Crystal record: LiBSe2 (I-42d)

This crystal was built from CuBSe2 (I-42d) by replacing Cu by Li.

Method
Structure relaxed by HSE06 in the program VASP. Also run on that structure: G0W0@HSE06 (VASP). Relaxed separately: r2SCAN (VASP).

Computing times, on virtual CPUs of a shared AMD EPYC server
Method | k-points | One run
HSE06 (VASP) | 3×3×3 | not given
r2SCAN (VASP) | 7×7×7 | not given
r2SCAN+D3(BJ)-ATM+SOC (our DFT code) | 7×7×7 | 2.9 min on 2 CPUs
DD-r2SCANH (our DFT code) | 4×4×4 | 57 s on 2 CPUs
G0W0@HSE06 (VASP) | 3×3×3 | not given
evGW0@PBEsol (VASP) | 3×3×3 | not given
RPA@r2SCAN (VASP) | n/a | not given
G0W0+BSE (VASP) | 7×7×7 | not given
One run is the wall time to compute the 8-atom cell from scratch, at fixed geometry with those k-points, plus any analysis of its bands, orbitals and charges, which differs between methods. One run of DD-r2SCANH (our DFT code) leaves out the run for its permittivity. Semilocal runs correct the energies, forces and stresses of HSE06 (VASP) for a coarse k-mesh, and a single run's time leaves them out. The time of a method with +BSE in its name includes its semilocal bands and screening, but not the run whose gap it borrows. The RPA's time for a cell covers about twenty starts of its program, on the primitive cell and several k-meshes, which count as one run.

The cell's proportions changed by 22% as it relaxed. The G0W0@HSE06 gap is rough, as its basis and k-mesh aren't fully converged. Optical values are for the mean permittivity over polarisations, from direct transitions, broadened by 0.1 eV or more, and lack excitons, local fields and phonons. They have a k-mesh of their own (14×14×14), which can leave them a few per cent off. For G0W0@HSE06 they come from the transitions of r2SCAN, all moved by the difference between the direct gaps, which can jump by a few tenths of an eV where that gap changes its k-point or its bands. For HSE06 they come from its own bands, often on a coarser mesh. The onset of absorption is not the band gap. In tests on known crystals, it was typically 23% too low in PBEsol and 8% too low in r2SCAN, but 9% too high with the hybrid HSE06. In tests on transparent crystals, the index at 589 nm was typically 11% too high in PBEsol and 6% too high in r2SCAN, and 3 or 4% off with the hybrid HSE06. The HSE06 k-mesh is coarse, which can put its gap about 0.05 eV off.

Properties
Property | Method and value
Band gap (eV) | HSE06 gives 2.84, G0W0@HSE06 gives 3.34, r2SCAN gives 2.40
Formation energy (eV/atom) | HSE06 gives −0.655, r2SCAN gives −0.676
Volume per atom (Å³) | HSE06 gives 17.56, r2SCAN gives 17.74
Onset of strong absorption (10 per μm), in eV | HSE06 gives 4.75, G0W0@HSE06 gives 5.07, r2SCAN gives 4.17
Reflectance at 589 nm (%) | HSE06 gives 17.7, G0W0@HSE06 gives 17.3, r2SCAN gives 19.9

In HSE06 the gap is direct; the valence edge is mainly Se p; the conduction edge is mainly B p and Se d. The self-consistent evGW0@PBEsol in the program VASP gives a band gap of 3.10 eV. Excitons were added by the Bethe-Salpeter equation (G0W0+BSE, in VASP), on r2SCAN bands moved rigidly to the gap of G0W0@HSE06. The equation's k-mesh and limited bands can put its refractive index 5% off, or 10% near the absorption edge. Too narrow a borrowed gap puts the excitons too low by as much, and an index too high. In G0W0+BSE, the mean refractive index at 589 nm is 2.55.

Stability
At 0 K, PBEsol in the program GPAW finds no imaginary vibration at the zone centre. The RPA's numerical error is about 5 meV per atom in a crystal with a clear gap and 15 in one without, or at times three times that, so it doesn't resolve smaller differences. In RPA@r2SCAN (VASP), at the HSE06 geometry, this crystal's formation energy from the elements is −0.711 eV/atom.

Structure
The crystal is tetragonal (I-42d). Its primitive cell in POSCAR format:
LiBSe2
1.0
-2.8245 2.8245 4.4031
2.8245 -2.8245 4.4031
2.8245 2.8245 -4.4031
B Li Se
2 2 4
Direct
0.25 0.75 0.5
0.5 0.5 0
0.75 0.25 0.5
0 0 0
0.558 0.625 0.433
0.375 0.808 0.933
0.192 0.125 0.567
0.875 0.442 0.067